Relaxed structures: InAl2

Films of InAl2 with (10-10) faces were cut to different thicknesses. Each has the bulk's composition, and bare surfaces. Indices refer to the conventional cell of the ordered crystal (P-3m1). On the cubic axes of the simpler crystal in which Al and In aren't told apart, (10-10) is of the type {211}. The in-plane lattice was held at the bulk's, and all atoms relaxed.

InAl2 (P-3m1), relaxed in PBE (GPAW):
{"group": "P-3m1", "cell": {"a": 3.052, "c": 7.544}, "sites": [["Al", "2d", "1/3", "2/3", 0.3504], ["In", "1a", 0, 0, 0]]}

The (10-10) surface of InAl2 (P-3m1), 8.0 Å film, relaxed in PBE (GPAW):
9
Lattice="3.0518 0 0 0 7.5431 0 0 0 20.0763" pbc="T T F"
In 1.526 6.851 6.795
Al 0 1.862 7.417
Al 0 4.496 8.075
Al 1.526 2.5 9.676
In 0 0 10.038
Al 1.526 5.043 10.4
Al 0 3.047 12.002
Al 0 5.681 12.659
In 1.526 0.692 13.281

The (10-10) surface of InAl2 (P-3m1), 8.0 Å film, relaxed in PBEsol (SIESTA):
9
Lattice="3.021 0 0 0 7.4301 0 0 0 20.0763" pbc="T T F"
In 1.51 6.789 6.944
Al 0 1.903 7.324
Al 0 4.492 8.134
Al 1.51 2.465 9.594
In 0 0 10.038
Al 1.51 4.965 10.482
Al 0 2.938 11.943
Al 0 5.527 12.752
In 1.51 0.641 13.132

The (10-10) surface of InAl2 (P-3m1), 10.6 Å film, relaxed in PBE (GPAW):
12
Lattice="3.0518 0 0 0 7.5431 0 0 0 22.7299" pbc="T T F"
In 1.526 6.679 6.633
Al 0 1.81 7.391
Al 0 4.476 8.282
Al 1.526 2.452 9.646
In 0 7.331 9.698
Al 1.526 4.95 10.738
Al 0 2.593 11.992
In 1.526 0.212 13.032
Al 0 5.091 13.084
Al 1.526 3.067 14.448
Al 1.526 5.733 15.339
In 0 0.864 16.097

The (10-10) surface of InAl2 (P-3m1), 10.6 Å film, relaxed in PBEsol (SIESTA):
12
Lattice="3.021 0 0 0 7.4301 0 0 0 22.7299" pbc="T T F"
In 1.51 6.592 6.71
Al 0 1.791 7.373
Al 0 4.435 8.302
Al 1.51 2.412 9.636
In 0 7.237 9.722
Al 1.51 4.885 10.759
Al 0 2.545 11.971
In 1.51 0.193 13.008
Al 0 5.018 13.094
Al 1.51 2.995 14.428
Al 1.51 5.639 15.357
In 0 0.839 16.02

The (10-10) surface of InAl2 (P-3m1), 13.3 Å film, relaxed in PBE (GPAW):
15
Lattice="3.0518 0 0 0 7.5431 0 0 0 25.3835" pbc="T T F"
In 1.526 6.533 6.662
Al 0 1.704 7.457
Al 0 4.34 8.403
In 0 7.151 9.624
Al 1.526 2.294 9.738
Al 1.526 4.809 10.891
Al 0 2.563 12.067
In 1.526 0 12.692
Al 0 4.98 13.317
Al 1.526 2.734 14.493
Al 1.526 5.249 15.646
In 0 0.392 15.759
Al 0 3.203 16.981
Al 0 5.839 17.926
In 1.526 1.01 18.721

The (10-10) surface of InAl2 (P-3m1), 13.3 Å film, relaxed in PBEsol (SIESTA):
15
Lattice="3.021 0 0 0 7.4301 0 0 0 25.3835" pbc="T T F"
In 1.51 6.426 6.763
Al 0 1.665 7.455
Al 0 4.292 8.432
Al 1.51 2.256 9.743
In 0 7.06 9.677
Al 1.51 4.749 10.912
Al 0 2.515 12.061
In 1.51 0 12.692
Al 0 4.915 13.323
Al 1.51 2.681 14.472
Al 1.51 5.174 15.64
In 0 0.37 15.707
Al 0 3.138 16.952
Al 0 5.765 17.929
In 1.51 1.004 18.621

The (10-10) surface of InAl2 (P-3m1), 15.9 Å film, relaxed in PBE (GPAW):
18
Lattice="3.0518 0 0 0 7.5431 0 0 0 28.0371" pbc="T T F"
In 1.526 6.364 6.726
Al 0 1.545 7.522
Al 0 4.172 8.476
In 0 6.971 9.65
Al 1.526 2.146 9.814
Al 1.526 4.656 10.981
Al 0 2.477 12.169
In 1.526 7.423 12.52
Al 0 4.916 13.468
Al 1.526 2.627 14.57
In 0 0.12 15.517
Al 1.526 5.066 15.868
Al 0 2.887 17.056
Al 0 5.397 18.223
In 1.526 0.572 18.387
Al 1.526 3.371 19.561
Al 1.526 5.998 20.515
In 0 1.179 21.311

The (10-10) surface of InAl2 (P-3m1), 15.9 Å film, relaxed in PBEsol (SIESTA):
18
Lattice="3.021 0 0 0 7.4301 0 0 0 28.0371" pbc="T T F"
In 1.51 6.257 6.838
Al 0 1.513 7.545
Al 0 4.126 8.53
In 0 6.883 9.711
Al 1.51 2.106 9.843
Al 1.51 4.6 11.02
Al 0 2.436 12.179
In 1.51 7.316 12.543
Al 0 4.854 13.479
Al 1.51 2.577 14.558
In 0 0.114 15.495
Al 1.51 4.994 15.858
Al 0 2.83 17.017
Al 0 5.324 18.194
In 1.51 0.547 18.327
Al 1.51 3.305 19.507
Al 1.51 5.917 20.492
In 0 1.173 21.199
